Crystal record: HoFe2Al9 (P6/mmm)

The starting structure is that of BaNi2Al9 (P6/mmm), with Ba replaced by Ho, and Ni replaced by Fe.

Method
VASP relaxed the atoms and the lattice in PBE, with PBE PAW potentials (Al, Fe_pv, Ho_3), a 520 eV cutoff, Gaussian smearing of 0.1 eV and 4×4×8 k-points along the computed cell's own vectors. The spins are collinear and spin–orbit coupling is left out, so no moment has an orbital part. An atom's moment is the part within a sphere round it, so the atoms' moments needn't add up to the cell's. In a test, such moments on V to Ni lay typically 0.2 to 0.4 μB from measured ordered moments. In a test, a search of spin orders like the one below ended with antiparallel spins for three in four known antiferromagnets, and with parallel ones for seven in eight ferromagnets.

Computing times, on virtual CPUs of a shared server
Method | k-points | Work | Runs | Total CPU time
PBE (VASP) | 4×4×8 | 1 cell of 12 atoms, relaxed | 7 | 2.8 h
A total includes any relaxation, mostly from another method's geometry, and further runs for band edges, spin states, other properties or references, whose cells and meshes can differ.

The atoms moved far, or the cell changed much in shape, as it relaxed. So its bonds may not be those of the starting structure. The 4f electrons of Ho are frozen in the core, as in Ho³⁺, so no computed moment includes theirs. By Hund's rules the free ion has 10 μB, from spin and orbit together, and a crystal's field can lower that. The PBE formation energy is against the pure elements, each relaxed by the same method, and has no fitted corrections. In a test on known compounds, such values lay typically 0.05 eV per atom from measured enthalpies, and over 0.18 in one case of ten. It doesn't show whether the crystal is stable against other compounds.

Structure
The crystal is hexagonal, P6/mmm (No. 191), with a = 8.301 Å, c = 3.298 Å. These and the sites are of the conventional cell, and the computed one has 12 atoms.

Element | Site | Position | Spin moment in PBE, without the 4f electrons of Ho (μB)
Al | 3f | 0, 1/2, 0 | −0.01
Al | 6m | 0.1979, 0.3957, 1/2 | −0.01
Fe | 2c | 1/3, 2/3, 0 | 0.70
Ho | 1a | 0, 0, 0 | 0.15

Results
Property | Method and value
Net spin moment of the 12-atom cell, without the 4f electrons of Ho | PBE gives 1.35 μB
Formation energy | PBE gives −0.269 eV/atom
Volume | PBE gives 16.40 Å³ per atom

In PBE the state given has parallel spins, and no gap or one of under 0.1 eV. Its spins started with sizes of 3 μB on Fe. The crystal was first relaxed from a start with parallel spins, and two other patterns of signs were then tried at that geometry. The first state is the one given. The nearest other had antiparallel spins that cancel, and lay 3 meV per atom of Fe above it. So small a difference leaves the true order open. The relaxation kept the symmetry of the atoms and their starting spins. Any distortions of under 0.02 Å were then averaged out.